Ru3NiGe6 (P-4c2)

The starting structure is that of Ru2Ge3 (P-4c2), with the Ru on one of its sites replaced by Ni.

Method
VASP relaxed the atoms and the lattice in PBE, with PBE PAW potentials (Ni_pv, Ge_d, Ru_pv), a 520 eV cutoff, Gaussian smearing of 0.1 eV and 5×5×3 k-points along the computed cell's own vectors. The spins are collinear and spin–orbit coupling is left out, so no moment has an orbital part. An atom's moment is the part within a sphere round it, so the atoms' moments needn't add up to the cell's.

Computing times, on virtual CPUs of a shared Intel Xeon server
Method | k-points | Work | Runs | Total CPU time
PBE (VASP) | 5×5×3 | 1 cell of 20 atoms, relaxed | 4 | 1.9 h
A total includes any relaxation, mostly from another method's geometry, and further runs for band edges, spin states, other properties or references, whose cells and meshes can differ.

The PBE formation energy is against the pure elements, each relaxed by the same method, and has no fitted corrections. In a test on known compounds, such values lay typically 0.05 eV per atom from measured enthalpies, and over 0.18 in one case of ten. It doesn't show whether the crystal is stable against other compounds.

Results
Net spin moment of the 20-atom cell: PBE gives 0.00 μB
Formation energy: PBE gives −0.224 eV/atom
Volume: PBE gives 15.38 Å³ per atom

In PBE the state given has no atom with a moment of 0.1 μB or more, and no gap or one of under 0.1 eV. Its spins started with sizes of 1.5 μB on Ni. The crystal was first relaxed from a start with parallel spins, and one other pattern of signs was then tried at that geometry. That ended with much the same moments as the first. An order that wasn't tried may lie lower. The relaxation kept the symmetry of the atoms and their starting spins. Any distortions of under 0.02 Å were then averaged out.

Structure
The crystal is tetragonal (P-4c2). Its 20-atom cell in POSCAR format:
Ru3NiGe6
1.0
5.772 0 0
0 5.772 0
0 0 9.2352
Ni Ge Ru
2 12 6
Direct
0.5 0.5 0.25
0.5 0.5 0.75
0.8281 0.8281 0.75
0.8281 0.1719 0.25
0.3515 0.2193 0.4097
0.3515 0.7807 0.9097
0.2193 0.3515 0.0903
0.7807 0.3515 0.5903
0.6485 0.7807 0.4097
0.1719 0.1719 0.75
0.1719 0.8281 0.25
0.7807 0.6485 0.0903
0.2193 0.6485 0.5903
0.6485 0.2193 0.9097
0 0.5 0.8742
0 0 0
0.5 0 0.1258
0 0.5 0.3742
0.5 0 0.6258
0 0 0.5

Spin moments in μB, in the same order of atoms:
PBE: 0.00 0.00 0.00 0.00 0.00 0.00 0.00 0.00 0.00 0.00 0.00 0.00 0.00 0.00 0.00 0.00 0.00 0.00 0.00 0.00